Relaxed structures: B3P2Sb

Hydrostatic pressure was applied to B3P2Sb. The atoms and the lattice relaxed at each pressure.

B3P2Sb (Imm2), relaxed in r2SCAN (VASP):
{"group": "Imm2", "cell": {"a": 3.361, "b": 10.094, "c": 4.782}, "sites": [["B", "2a", 0, 0, 0.9494], ["B", "4d", 0, 0.3165, 0.0235], ["P", "4d", 0, 0.1697, 0.753], ["Sb", "2b", 0, 0.5, 0.7475]]}

B3P2Sb (Imm2), relaxed in MS-B86bl (VASP):
{"group": "Imm2", "cell": {"a": 3.367, "b": 10.121, "c": 4.797}, "sites": [["B", "2a", 0, 0, 0.0522], ["B", "4d", 0, 0.3159, 0.9757], ["P", "4d", 0, 0.1698, 0.2472], ["Sb", "2b", 0, 0.5, 0.2521]]}

B3P2Sb (Imm2), relaxed in AM05 (SIESTA):
{"group": "Imm2", "cell": {"a": 3.37, "b": 10.12, "c": 4.79}, "sites": [["B", "2a", 0, 0, 0.9515], ["B", "4d", 0, 0.3173, 0.0228], ["P", "4d", 0, 0.1698, 0.7523], ["Sb", "2b", 0, 0.5, 0.7483]]}

B3P2Sb (Imm2), at 2 GPa, relaxed in r2SCAN (VASP):
{"group": "Imm2", "cell": {"a": 3.345, "b": 10.049, "c": 4.76}, "sites": [["B", "2a", 0, 0, 0.9491], ["B", "4d", 0, 0.3165, 0.0237], ["P", "4d", 0, 0.1697, 0.7529], ["Sb", "2b", 0, 0.5, 0.7478]]}

B3P2Sb (Imm2), at 2 GPa, relaxed in PBEsol (VASP):
{"group": "Imm2", "cell": {"a": 3.334, "b": 10.018, "c": 4.744}, "sites": [["B", "2a", 0, 0, 0.0517], ["B", "4d", 0, 0.3163, 0.9759], ["P", "4d", 0, 0.1699, 0.2475], ["Sb", "2b", 0, 0.5, 0.2515]]}

B3P2Sb (Imm2), at 2 GPa, relaxed in MS-B86bl (VASP):
{"group": "Imm2", "cell": {"a": 3.351, "b": 10.076, "c": 4.776}, "sites": [["B", "2a", 0, 0, 0.0526], ["B", "4d", 0, 0.3158, 0.9755], ["P", "4d", 0, 0.1698, 0.2473], ["Sb", "2b", 0, 0.5, 0.2518]]}

B3P2Sb (Imm2), at 2 GPa, relaxed in AM05 (SIESTA):
{"group": "Imm2", "cell": {"a": 3.354, "b": 10.074, "c": 4.768}, "sites": [["B", "2a", 0, 0, 0.9513], ["B", "4d", 0, 0.3173, 0.023], ["P", "4d", 0, 0.1698, 0.7521], ["Sb", "2b", 0, 0.5, 0.7485]]}

B3P2Sb (Imm2), at 4 GPa, relaxed in r2SCAN (VASP):
{"group": "Imm2", "cell": {"a": 3.33, "b": 10.008, "c": 4.74}, "sites": [["B", "2a", 0, 0, 0.9488], ["B", "4d", 0, 0.3164, 0.0238], ["P", "4d", 0, 0.1698, 0.7528], ["Sb", "2b", 0, 0.5, 0.7481]]}

B3P2Sb (Imm2), at 4 GPa, relaxed in PBEsol (VASP):
{"group": "Imm2", "cell": {"a": 3.319, "b": 9.976, "c": 4.724}, "sites": [["B", "2a", 0, 0, 0.052], ["B", "4d", 0, 0.3162, 0.9758], ["P", "4d", 0, 0.1699, 0.2476], ["Sb", "2b", 0, 0.5, 0.2512]]}

B3P2Sb (Imm2), at 4 GPa, relaxed in MS-B86bl (VASP):
{"group": "Imm2", "cell": {"a": 3.336, "b": 10.033, "c": 4.755}, "sites": [["B", "2a", 0, 0, 0.9471], ["B", "4d", 0, 0.3158, 0.0247], ["P", "4d", 0, 0.1698, 0.7526], ["Sb", "2b", 0, 0.5, 0.7485]]}

B3P2Sb (Imm2), at 4 GPa, relaxed in AM05 (SIESTA):
{"group": "Imm2", "cell": {"a": 3.339, "b": 10.031, "c": 4.747}, "sites": [["B", "2a", 0, 0, 0.951], ["B", "4d", 0, 0.3172, 0.0231], ["P", "4d", 0, 0.1698, 0.752], ["Sb", "2b", 0, 0.5, 0.7488]]}

B3P2Sb (Imm2), at 6 GPa, relaxed in r2SCAN (VASP):
{"group": "Imm2", "cell": {"a": 3.316, "b": 9.968, "c": 4.721}, "sites": [["B", "2a", 0, 0, 0.0515], ["B", "4d", 0, 0.3163, 0.9761], ["P", "4d", 0, 0.1698, 0.2473], ["Sb", "2b", 0, 0.5, 0.2517]]}

B3P2Sb (Imm2), at 6 GPa, relaxed in PBEsol (VASP):
{"group": "Imm2", "cell": {"a": 3.305, "b": 9.937, "c": 4.705}, "sites": [["B", "2a", 0, 0, 0.9477], ["B", "4d", 0, 0.3162, 0.0244], ["P", "4d", 0, 0.1699, 0.7523], ["Sb", "2b", 0, 0.5, 0.749]]}

B3P2Sb (Imm2), at 6 GPa, relaxed in MS-B86bl (VASP):
{"group": "Imm2", "cell": {"a": 3.322, "b": 9.993, "c": 4.736}, "sites": [["B", "2a", 0, 0, 0.0532], ["B", "4d", 0, 0.3157, 0.9752], ["P", "4d", 0, 0.1699, 0.2475], ["Sb", "2b", 0, 0.5, 0.2513]]}

B3P2Sb (Imm2), at 6 GPa, relaxed in AM05 (SIESTA):
{"group": "Imm2", "cell": {"a": 3.325, "b": 9.99, "c": 4.727}, "sites": [["B", "2a", 0, 0, 0.9507], ["B", "4d", 0, 0.3171, 0.0232], ["P", "4d", 0, 0.1698, 0.7519], ["Sb", "2b", 0, 0.5, 0.749]]}
